Relaxed structures: LaScO3

Hydrostatic pressure was applied to LaScO3. The atoms and the lattice relaxed at each pressure.

LaScO3 (C2/m), at 3 GPa, relaxed in PBE (VASP):
{"group": "C2/m", "cell": {"a": 13.128, "b": 3.768, "c": 6.295, "beta": 115.9}, "sites": [["La", "4i", 0.112, 0.5, 0.2971], ["O", "2a", 0, 0, 0], ["O", "2d", 0, 0.5, 0.5], ["O", "4i", 0.1752, 0.5, 0.974], ["O", "4i", 0.1823, 0, 0.549], ["Sc", "4i", 0.1448, 0, 0.8198]]}

LaScO3 (C2/m), at 6 GPa, relaxed in PBE (VASP):
{"group": "C2/m", "cell": {"a": 13.016, "b": 3.74, "c": 6.273, "beta": 116.35}, "sites": [["La", "4i", 0.1119, 0.5, 0.295], ["O", "2a", 0, 0, 0], ["O", "2d", 0, 0.5, 0.5], ["O", "4i", 0.1746, 0.5, 0.9736], ["O", "4i", 0.1821, 0, 0.5482], ["Sc", "4i", 0.143, 0, 0.817]]}

LaScO3 (C2/m), at 9 GPa, relaxed in PBE (VASP):
{"group": "C2/m", "cell": {"a": 12.91, "b": 3.717, "c": 6.252, "beta": 116.71}, "sites": [["La", "4i", 0.1119, 0.5, 0.2933], ["O", "2a", 0, 0, 0], ["O", "2d", 0, 0.5, 0.5], ["O", "4i", 0.174, 0.5, 0.9733], ["O", "4i", 0.1818, 0, 0.5475], ["Sc", "4i", 0.1415, 0, 0.8147]]}

LaScO3 (C2/m), at 12 GPa, relaxed in PBE (VASP):
{"group": "C2/m", "cell": {"a": 12.81, "b": 3.697, "c": 6.232, "beta": 117.02}, "sites": [["La", "4i", 0.1118, 0.5, 0.2918], ["O", "2a", 0, 0, 0], ["O", "2d", 0, 0.5, 0.5], ["O", "4i", 0.1736, 0.5, 0.9729], ["O", "4i", 0.1814, 0, 0.5468], ["Sc", "4i", 0.1401, 0, 0.8127]]}
